Relaxed structures: ZrTi2PtSi4

In ZrTi2PtSi4, one Si atom in 16 (site 1 of 4) was replaced by Al or Ge. All runs used one cell of 32 atoms, in which the atoms and the lattice relaxed.

ZrTi2PtSi4 (Pm), relaxed in PBEsol (VASP):
{"group": "Pm", "cell": {"a": 5.176, "b": 3.764, "c": 6.272, "beta": 95.91}, "sites": [["Pt", "1a", 0.5721, 0, 0.3654], ["Si", "1a", 0.1254, 0, 0.4383], ["Si", "1a", 0.38, 0, 0.9592], ["Si", "1b", 0.6687, 0.5, 0.0798], ["Si", "1b", 0.8435, 0.5, 0.4999], ["Ti", "1b", 0.1719, 0.5, 0.1735], ["Ti", "1b", 0.3607, 0.5, 0.6734], ["Zr", "1a", 0.8778, 0, 0.8105]]}

Al substituting for Si (site 1 of 4) in ZrTi2PtSi4 (Pm), 1 in 16, relaxed in PBEsol (VASP):
32
Lattice="-4.8617 0 -6.0368 5.4795 0 -6.5031 5.1706 -7.5559 -0.2332" pbc="T T T"
Ti 1.428 -1.899 -11.489
Pt 3.519 -3.78 -10.44
Si 1.17 -3.786 -9.809
Si 1.135 -0.004 -9.81
Si 4.826 -5.667 -9.58
Si -0.326 -1.898 -9.343
Ti 7.405 -5.667 -8.62
Ti 2.303 -5.667 -8.403
Ti 2.282 -1.902 -8.399
Zr 4.901 -3.777 -7.659
Zr -0.263 -3.743 -7.383
Zr -0.269 -0.001 -7.426
Si 7.436 -3.765 -6.863
Si 2.278 -7.548 -6.611
Si 2.278 -3.785 -6.611
Si 2.265 -0.013 -6.63
Si 8.889 -5.667 -6.206
Si 3.742 -5.667 -5.915
Si 3.71 -1.904 -5.929
Si -1.461 -1.874 -5.696
Ti 6.341 -5.667 -5.477
Ti 1.136 -5.667 -5.212
Ti 1.119 -1.879 -5.219
Pt 8.381 -7.554 -4.403
Pt 3.149 -3.719 -4.142
Pt -2.022 -0.059 -3.909
Si 6.032 -7.547 -3.772
Si 0.826 -3.774 -3.54
Al 4.467 -5.667 -3.329
Si -0.635 -1.88 -3.073
Ti 1.973 -1.876 -2.129
Zr -0.572 -0.035 -1.113

Ge substituting for Si (site 1 of 4) in ZrTi2PtSi4 (Pm), 1 in 16, relaxed in PBEsol (VASP):
32
Lattice="-4.8875 0 -6.0655 5.4365 0 -6.477 5.162 -7.5614 -0.2058" pbc="T T T"
Ti 1.354 -1.898 -11.484
Pt 3.504 -3.786 -10.456
Si 1.174 -3.771 -9.805
Si 1.099 -0.003 -9.8
Si 4.779 -5.671 -9.528
Si -0.377 -1.904 -9.347
Ti 7.358 -5.671 -8.585
Ti 2.255 -5.671 -8.394
Ti 2.237 -1.897 -8.387
Zr 4.844 -3.777 -7.625
Zr -0.314 -3.744 -7.394
Zr -0.318 -0.003 -7.419
Si 7.372 -3.778 -6.828
Si 2.214 -7.556 -6.618
Si 2.214 -3.786 -6.618
Si 2.21 -0.003 -6.622
Si 8.818 -5.671 -6.147
Si 3.656 -5.671 -5.92
Si 3.658 -1.904 -5.915
Si -1.504 -1.877 -5.709
Ti 6.244 -5.671 -5.409
Ti 1.073 -5.671 -5.216
Ti 1.08 -1.882 -5.213
Pt 8.392 -7.556 -4.39
Pt 3.137 -3.734 -4.168
Pt -2.025 -0.046 -3.963
Si 0.825 -3.777 -3.528
Si 0.9 -0.009 -3.533
Ge 4.47 -5.671 -3.225
Si -0.652 -1.877 -3.076
Ti 1.963 -1.884 -2.115
Zr -0.588 -0.037 -1.123
